Crystal record: Fe14MnCo (I4/mmm)

Fe14MnCo was built from Fe7Co (P4/mmm) by replacing 50% of the Co by Ni in an ordered pattern, then replacing Ni by Mn.

Structure relaxed by PBEsol in the program VASP. Also run on that structure: r2SCAN (VASP). Relaxed separately: the machine-learned potential MACE-MPA-0.

Computing times, on virtual CPUs of a shared Intel Xeon server
Method | k-points | One run
PBEsol (VASP) | 6×6×6 | 4 min on 8 CPUs
r2SCAN (VASP) | 6×6×6 | 16 min on 12 CPUs
MACE-MPA-0 | n/a | under 1 s on 1 CPU
One run is the wall time to compute the 16-atom cell from scratch, at fixed geometry with those k-points, plus any analysis of its bands, orbitals and charges, which differs between methods.

The formation energy's elemental references include antiferromagnetic fcc Mn. The density of states is a broadened average over interpolated bands, and can be 20% or more from the value at the Fermi level itself. The spins were started parallel, and another order may lie lower.

The crystal is tetragonal (I4/mmm). Its primitive cell in POSCAR format:
Fe14MnCo
1.0
-5.58 0 0
0 -5.58 0
2.79 2.79 5.5832
Fe Mn Co
14 1 1
Direct
0 0 0
0.5 0.5 0
0.25 0.25 0.5
0.75 0.75 0.5
0.9989 0.4989 0.9977
0.5011 0.0011 0.0023
0.3751 0.8751 0.2509
0.8758 0.3758 0.2509
0.6242 0.1242 0.7491
0.1249 0.6249 0.7491
0.8758 0.8751 0.2509
0.3751 0.3758 0.2509
0.1249 0.1242 0.7491
0.6242 0.6249 0.7491
0.25 0.75 0.5
0.75 0.25 0.5

Formation energy (eV/atom): PBEsol gives 0.017, MACE-MPA-0 gives 0.018
Spin moment per atom (μB): PBEsol gives 2.10, r2SCAN gives 2.43
Volume per atom (Å³): PBEsol gives 10.86, MACE-MPA-0 gives 11.78
Bulk modulus (GPa): MACE-MPA-0 gives 183
Density of states within 0.4 eV of E_F (states/eV per atom): PBEsol gives 0.98, r2SCAN gives 0.83

It has no band gap in PBEsol, and the states at the Fermi level are mainly Fe d.

At 0 K, MACE-MPA-0 finds no imaginary vibration in a supercell of 64 atoms.